Relaxed structures: W2RhCo

In W2RhCo, every Co atom was replaced by Al, Cu or Ag. Each began in the structure of W2RhCo, and the atoms and the lattice relaxed within its symmetry.

W2RhAl (I4/mmm), unstable to distortion according to a learned potential, relaxed in vdW-DF-cx (VASP):
{"group": "I4/mmm", "cell": {"a": 3.689, "c": 8.66}, "sites": [["Al", "2a", 0, 0, 0], ["Rh", "2b", 0, 0, 0.5], ["W", "4d", 0, 0.5, 0.25]]}

W2RhAl (I4/mmm), unstable to distortion according to a learned potential, relaxed in SOGGA (VASP):
{"group": "I4/mmm", "cell": {"a": 3.69, "c": 8.595}, "sites": [["Al", "2a", 0, 0, 0], ["Rh", "2b", 0, 0, 0.5], ["W", "4d", 0, 0.5, 0.25]]}

W2RhAl (I4/mmm), unstable to distortion according to a learned potential, relaxed in r2SCAN (our DFT code):
{"group": "I4/mmm", "cell": {"a": 3.699, "c": 8.692}, "sites": [["Al", "2a", 0, 0, 0], ["Rh", "2b", 0, 0, 0.5], ["W", "4d", 0, 0.5, 0.25]]}

W2RhAl (I4/mmm), unstable to distortion according to a learned potential, relaxed in HSE06 (our DFT code):
{"group": "I4/mmm", "cell": {"a": 3.684, "c": 8.696}, "sites": [["Al", "2a", 0, 0, 0], ["Rh", "2b", 0, 0, 0.5], ["W", "4d", 0, 0.5, 0.25]]}

W2RhCu (I4/mmm), relaxed in vdW-DF-cx (VASP):
{"group": "I4/mmm", "cell": {"a": 3.731, "c": 8.1}, "sites": [["Cu", "2a", 0, 0, 0], ["Rh", "2b", 0, 0, 0.5], ["W", "4d", 0, 0.5, 0.25]]}

W2RhCu (I4/mmm), relaxed in SOGGA (VASP):
{"group": "I4/mmm", "cell": {"a": 3.731, "c": 8.037}, "sites": [["Cu", "2a", 0, 0, 0], ["Rh", "2b", 0, 0, 0.5], ["W", "4d", 0, 0.5, 0.25]]}

W2RhCu (I4/mmm), relaxed in r2SCAN (our DFT code):
{"group": "I4/mmm", "cell": {"a": 3.745, "c": 8.124}, "sites": [["Cu", "2a", 0, 0, 0], ["Rh", "2b", 0, 0, 0.5], ["W", "4d", 0, 0.5, 0.25]]}

W2RhCu (I4/mmm), relaxed in HSE06 (our DFT code):
{"group": "I4/mmm", "cell": {"a": 3.737, "c": 8.124}, "sites": [["Cu", "2a", 0, 0, 0], ["Rh", "2b", 0, 0, 0.5], ["W", "4d", 0, 0.5, 0.25]]}

W2RhAg (I4/mmm), relaxed in vdW-DF-cx (VASP):
{"group": "I4/mmm", "cell": {"a": 3.807, "c": 8.343}, "sites": [["Ag", "2a", 0, 0, 0], ["Rh", "2b", 0, 0, 0.5], ["W", "4d", 0, 0.5, 0.25]]}

W2RhAg (I4/mmm), relaxed in SOGGA (VASP):
{"group": "I4/mmm", "cell": {"a": 3.801, "c": 8.298}, "sites": [["Ag", "2a", 0, 0, 0], ["Rh", "2b", 0, 0, 0.5], ["W", "4d", 0, 0.5, 0.25]]}

W2RhAg (I4/mmm), relaxed in r2SCAN (our DFT code):
{"group": "I4/mmm", "cell": {"a": 3.82, "c": 8.409}, "sites": [["Ag", "2a", 0, 0, 0], ["Rh", "2b", 0, 0, 0.5], ["W", "4d", 0, 0.5, 0.25]]}

W2RhAg (I4/mmm), relaxed in HSE06 (our DFT code):
{"group": "I4/mmm", "cell": {"a": 3.803, "c": 8.416}, "sites": [["Ag", "2a", 0, 0, 0], ["Rh", "2b", 0, 0, 0.5], ["W", "4d", 0, 0.5, 0.25]]}

W2RhAl (I4/mmm), held on the lattice of W2RhCo, relaxed in PBEsol (our DFT code):
{"group": "I4/mmm", "cell": {"a": 3.784, "c": 7.615}, "sites": [["Al", "2a", 0, 0, 0], ["Rh", "2b", 0, 0, 0.5], ["W", "4d", 0, 0.5, 0.25]]}

W2RhAl (I4/mmm), held on the lattice of W2RhCo, relaxed in vdW-DF-cx (VASP):
{"group": "I4/mmm", "cell": {"a": 3.783, "c": 7.627}, "sites": [["Al", "2a", 0, 0, 0], ["Rh", "2b", 0, 0, 0.5], ["W", "4d", 0, 0.5, 0.25]]}

W2RhAl (I4/mmm), held on the lattice of W2RhCo, relaxed in SOGGA (VASP):
{"group": "I4/mmm", "cell": {"a": 3.778, "c": 7.596}, "sites": [["Al", "2a", 0, 0, 0], ["Rh", "2b", 0, 0, 0.5], ["W", "4d", 0, 0.5, 0.25]]}

W2RhAl (I4/mmm), held on the lattice of W2RhCo, relaxed in r2SCAN (our DFT code):
{"group": "I4/mmm", "cell": {"a": 3.796, "c": 7.655}, "sites": [["Al", "2a", 0, 0, 0], ["Rh", "2b", 0, 0, 0.5], ["W", "4d", 0, 0.5, 0.25]]}

W2RhAl (I4/mmm), held on the lattice of W2RhCo, relaxed in HSE06 (our DFT code):
{"group": "I4/mmm", "cell": {"a": 3.782, "c": 7.63}, "sites": [["Al", "2a", 0, 0, 0], ["Rh", "2b", 0, 0, 0.5], ["W", "4d", 0, 0.5, 0.25]]}
